Relaxed structures: Fe2PtPd

In Fe2PtPd, every Fe atom was replaced by Mn, Co, Ni or Ru. Each began in the structure of Fe2PtPd, and the atoms and the lattice relaxed within its symmetry.

Mn2PtPd (P4/mmm), spin-polarized, not the ground state, relaxed in r2SCAN (our DFT code):
{"group": "P4/mmm", "cell": {"a": 4.213, "c": 3.384}, "sites": [["Mn", "2e", 0, 0.5, 0.5], ["Pd", "1a", 0, 0, 0], ["Pt", "1c", 0.5, 0.5, 0]]}

Mn2PtPd (P4/mmm), spin-polarized, not the ground state, relaxed in PBEsol (our DFT code):
{"group": "P4/mmm", "cell": {"a": 4.101, "c": 3.424}, "sites": [["Mn", "2e", 0, 0.5, 0.5], ["Pd", "1a", 0, 0, 0], ["Pt", "1c", 0.5, 0.5, 0]]}

Mn2PtPd (P4/mmm), spin-polarized, not the ground state, relaxed in HSE06 (our DFT code):
{"group": "P4/mmm", "cell": {"a": 4.279, "c": 3.364}, "sites": [["Mn", "2e", 0, 0.5, 0.5], ["Pd", "1a", 0, 0, 0], ["Pt", "1c", 0.5, 0.5, 0]]}

Co2PtPd (P4/mmm), spin-polarized, relaxed in r2SCAN (our DFT code):
{"group": "P4/mmm", "cell": {"a": 3.797, "c": 3.702}, "sites": [["Co", "2e", 0, 0.5, 0.5], ["Pd", "1a", 0, 0, 0], ["Pt", "1c", 0.5, 0.5, 0]]}

Ni2PtPd (P4/mmm), spin-polarized, relaxed in r2SCAN (our DFT code):
{"group": "P4/mmm", "cell": {"a": 3.829, "c": 3.548}, "sites": [["Ni", "2e", 0, 0.5, 0.5], ["Pd", "1a", 0, 0, 0], ["Pt", "1c", 0.5, 0.5, 0]]}

Ni2PtPd (P4/mmm), spin-polarized, relaxed in HSE06 (our DFT code):
{"group": "P4/mmm", "cell": {"a": 3.921, "c": 3.526}, "sites": [["Ni", "2e", 0, 0.5, 0.5], ["Pd", "1a", 0, 0, 0], ["Pt", "1c", 0.5, 0.5, 0]]}

Ru2PtPd (P4/mmm), relaxed in PBEsol (our DFT code):
{"group": "P4/mmm", "cell": {"a": 3.81, "c": 3.865}, "sites": [["Pd", "1a", 0, 0, 0], ["Pt", "1c", 0.5, 0.5, 0], ["Ru", "2e", 0, 0.5, 0.5]]}

Ru2PtPd (P4/mmm), relaxed in LDA (VASP):
{"group": "P4/mmm", "cell": {"a": 3.786, "c": 3.844}, "sites": [["Pd", "1a", 0, 0, 0], ["Pt", "1c", 0.5, 0.5, 0], ["Ru", "2e", 0, 0.5, 0.5]]}

Ru2PtPd (P4/mmm), relaxed in HSE06 (our DFT code):
{"group": "P4/mmm", "cell": {"a": 3.806, "c": 3.876}, "sites": [["Pd", "1a", 0, 0, 0], ["Pt", "1c", 0.5, 0.5, 0], ["Ru", "2e", 0, 0.5, 0.5]]}

Ru2PtPd (P4/mmm), held on the lattice of Fe2PtPd, relaxed in r2SCAN (our DFT code):
{"group": "P4/mmm", "cell": {"a": 3.857, "c": 3.71}, "sites": [["Pd", "1a", 0, 0, 0], ["Pt", "1c", 0.5, 0.5, 0], ["Ru", "2e", 0, 0.5, 0.5]]}

Ru2PtPd (P4/mmm), held on the lattice of Fe2PtPd, relaxed in PBEsol (our DFT code):
{"group": "P4/mmm", "cell": {"a": 3.791, "c": 3.702}, "sites": [["Pd", "1a", 0, 0, 0], ["Pt", "1c", 0.5, 0.5, 0], ["Ru", "2e", 0, 0.5, 0.5]]}

Ru2PtPd (P4/mmm), held on the lattice of Fe2PtPd, relaxed in HSE06 (our DFT code):
{"group": "P4/mmm", "cell": {"a": 3.892, "c": 3.735}, "sites": [["Pd", "1a", 0, 0, 0], ["Pt", "1c", 0.5, 0.5, 0], ["Ru", "2e", 0, 0.5, 0.5]]}
